Relaxed structures: WMoPt3Al7

The amount of Ga in WMoPt3Al7 was varied, by putting it in place of one Pt atom (site 2 of 3) in cells of 36 and 24 atoms. In each cell the atoms and the lattice relaxed.

Ga substituting for Pt (site 2 of 3) in WMoPt3Al7 (P312), 11.1% Ga, relaxed in r2SCAN (VASP):
{"group": "R32", "cell": {"a": 8.605, "c": 25.359}, "sites": [["Al", "9d", 0, 0.6657, 0], ["Al", "18f", 0.1008, 0.2195, 0.9147], ["Al", "18f", 0.1084, 0.2232, 0.2484], ["Al", "18f", 0.1095, 0.8878, 0.5832], ["Ga", "3b", 0, 0, 0.5], ["Mo", "3a", 0, 0, 0], ["Mo", "6c", 0, 0, 0.3327], ["Pt", "6c", 0, 0, 0.1677], ["Pt", "9d", 0, 0.3302, 0], ["Pt", "9e", 0, 0.6468, 0.5], ["W", "9e", 0, 0.3141, 0.5]]}

Ga substituting for Pt (site 2 of 3) in WMoPt3Al7 (P312), 11.1% Ga, relaxed in PBE (VASP):
{"group": "R32", "cell": {"a": 8.675, "c": 25.522}, "sites": [["Al", "9e", 0, 0.6657, 0.5], ["Al", "18f", 0.1001, 0.219, 0.4147], ["Al", "18f", 0.108, 0.2226, 0.7485], ["Al", "18f", 0.11, 0.8885, 0.0834], ["Ga", "3a", 0, 0, 0], ["Mo", "3b", 0, 0, 0.5], ["Mo", "6c", 0, 0, 0.1672], ["Pt", "6c", 0, 0, 0.3323], ["Pt", "9d", 0, 0.6472, 0], ["Pt", "9e", 0, 0.3299, 0.5], ["W", "9d", 0, 0.3144, 0]]}

Ga substituting for Pt (site 2 of 3) in WMoPt3Al7 (P312), 16.7% Ga, relaxed in r2SCAN (VASP):
{"group": "P312", "cell": {"a": 4.942, "c": 17.03}, "sites": [["Al", "2g", 0, 0, 0.2517], ["Al", "6l", 0.3403, 0.0098, 0.8739], ["Al", "6l", 0.3407, 0, 0.3767], ["Ga", "1c", "1/3", "2/3", 0], ["Mo", "2h", "1/3", "2/3", 0.2501], ["Pt", "1a", 0, 0, 0], ["Pt", "1b", 0, 0, 0.5], ["Pt", "1d", "1/3", "2/3", 0.5], ["Pt", "2i", "2/3", "1/3", 0.2526], ["W", "1e", "2/3", "1/3", 0], ["W", "1f", "2/3", "1/3", 0.5]]}

Ga substituting for Pt (site 2 of 3) in WMoPt3Al7 (P312), 16.7% Ga, relaxed in PBE (VASP):
{"group": "P312", "cell": {"a": 4.983, "c": 17.144}, "sites": [["Al", "2g", 0, 0, 0.2517], ["Al", "6l", 0.0004, 0.3417, 0.3765], ["Al", "6l", 0.341, 0.0093, 0.8738], ["Ga", "1c", "1/3", "2/3", 0], ["Mo", "2h", "1/3", "2/3", 0.2502], ["Pt", "1a", 0, 0, 0], ["Pt", "1b", 0, 0, 0.5], ["Pt", "1d", "1/3", "2/3", 0.5], ["Pt", "2i", "2/3", "1/3", 0.2525], ["W", "1e", "2/3", "1/3", 0], ["W", "1f", "2/3", "1/3", 0.5]]}
